Relaxed structures: Zn3SSeTe

A uniaxial stress strained Zn3SSeTe along [010]. Positive strain is tensile. Indices refer to the conventional cell of the ordered crystal (Cm). The atoms and the rest of the lattice relaxed, so that the only stress is the imposed one.

Zn3SSeTe (Cm), -0.8% uniaxial strain along [010], relaxed in PBE (GPAW):
{"group": "Cm", "cell": {"a": 13.556, "b": 4.058, "c": 5.784, "beta": 115.22}, "sites": [["S", "2a", 0.1688, 0, 0.4202], ["Se", "2a", 0.3305, 0.5, 0.0789], ["Te", "2a", 0.0006, 0.5, 0.7475], ["Zn", "2a", 0.0063, 0, 0.0381], ["Zn", "2a", 0.1743, 0.5, 0.6494], ["Zn", "2a", 0.3194, 0, 0.3159]]}

Zn3SSeTe (Cm), -1.6% uniaxial strain along [010], relaxed in PBE (GPAW):
{"group": "Cm", "cell": {"a": 13.566, "b": 4.026, "c": 5.81, "beta": 115.32}, "sites": [["S", "2a", 0.1688, 0, 0.4196], ["Se", "2a", 0.3305, 0.5, 0.0782], ["Te", "2a", 0.0006, 0.5, 0.7469], ["Zn", "2a", 0.0063, 0, 0.0388], ["Zn", "2a", 0.1743, 0.5, 0.6499], ["Zn", "2a", 0.3195, 0, 0.3166]]}

Zn3SSeTe (Cm), -2.4% uniaxial strain along [010], relaxed in PBE (GPAW):
{"group": "Cm", "cell": {"a": 13.577, "b": 3.993, "c": 5.835, "beta": 115.42}, "sites": [["S", "2a", 0.1688, 0, 0.4189], ["Se", "2a", 0.3305, 0.5, 0.0775], ["Te", "2a", 0.0006, 0.5, 0.7463], ["Zn", "2a", 0.0063, 0, 0.0394], ["Zn", "2a", 0.1742, 0.5, 0.6505], ["Zn", "2a", 0.3195, 0, 0.3173]]}

Zn3SSeTe (Cm), -2.4% uniaxial strain along [010], other dimensions held, relaxed in PBE (GPAW):
{"group": "Cm", "cell": {"a": 13.545, "b": 3.993, "c": 5.758, "beta": 115.12}, "sites": [["S", "2a", 0.1688, 0, 0.4192], ["Se", "2a", 0.3305, 0.5, 0.0775], ["Te", "2a", 0.0006, 0.5, 0.7458], ["Zn", "2a", 0.0063, 0, 0.0399], ["Zn", "2a", 0.1743, 0.5, 0.6504], ["Zn", "2a", 0.3194, 0, 0.3172]]}
